Relaxed structures: GaAl2BN4

In GaAl2BN4, every Ga atom was replaced by Sc, Y or In. Each began in the structure of GaAl2BN4, and the atoms and the lattice relaxed within its symmetry.

GaAl2BN4 (P3m1), unstable to distortion according to a learned potential, relaxed in rev-vdW-DF2 (VASP):
{"group": "P3m1", "cell": {"a": 3.037, "c": 14.09}, "sites": [["Al", "1a", 0, 0, 0.6234], ["Al", "1a", 0, 0, 0.8828], ["B", "1a", 0, 0, 0.1264], ["Ga", "1a", 0, 0, 0.3677], ["N", "1b", "1/3", "2/3", 0.3674], ["N", "1b", "1/3", "2/3", 0.8827], ["N", "1c", "2/3", "1/3", 0.1264], ["N", "1c", "2/3", "1/3", 0.6232]]}

ScAl2BN4 (P3m1), unstable to distortion according to a learned potential, relaxed in rev-vdW-DF2 (VASP):
{"group": "P3m1", "cell": {"a": 2.849, "c": 9.664}, "sites": [["Al", "1a", 0, 0, 0.6959], ["Al", "1a", 0, 0, 0.948], ["B", "1a", 0, 0, 0.1785], ["N", "1b", "1/3", "2/3", 0.2786], ["N", "1b", "1/3", "2/3", 0.8236], ["N", "1c", "2/3", "1/3", 0.0737], ["N", "1c", "2/3", "1/3", 0.5754], ["Sc", "1a", 0, 0, 0.4263]]}

YAl2BN4 (P3m1), unstable to distortion according to a learned potential, relaxed in rev-vdW-DF2 (VASP):
{"group": "P3m1", "cell": {"a": 2.914, "c": 9.997}, "sites": [["Al", "1a", 0, 0, 0.7035], ["Al", "1a", 0, 0, 0.9487], ["B", "1a", 0, 0, 0.1729], ["N", "1b", "1/3", "2/3", 0.2635], ["N", "1b", "1/3", "2/3", 0.8277], ["N", "1c", "2/3", "1/3", 0.0661], ["N", "1c", "2/3", "1/3", 0.5901], ["Y", "1a", 0, 0, 0.4274]]}

InAl2BN4 (P3m1), unstable to distortion according to a learned potential, relaxed in rev-vdW-DF2 (VASP):
{"group": "P3m1", "cell": {"a": 3.059, "c": 13.737}, "sites": [["Al", "1a", 0, 0, 0.6395], ["Al", "1a", 0, 0, 0.8915], ["B", "1a", 0, 0, 0.1252], ["In", "1a", 0, 0, 0.391], ["N", "1b", "1/3", "2/3", 0.3202], ["N", "1b", "1/3", "2/3", 0.8809], ["N", "1c", "2/3", "1/3", 0.1218], ["N", "1c", "2/3", "1/3", 0.6298]]}

ScAl2BN4 (P3m1), held on the lattice of GaAl2BN4, relaxed in rev-vdW-DF2 (VASP):
{"group": "P3m1", "cell": {"a": 3.037, "c": 14.09}, "sites": [["Al", "1a", 0, 0, 0.6388], ["Al", "1a", 0, 0, 0.8922], ["B", "1a", 0, 0, 0.1264], ["N", "1b", "1/3", "2/3", 0.3321], ["N", "1b", "1/3", "2/3", 0.8773], ["N", "1c", "2/3", "1/3", 0.1216], ["N", "1c", "2/3", "1/3", 0.6231], ["Sc", "1a", 0, 0, 0.3885]]}
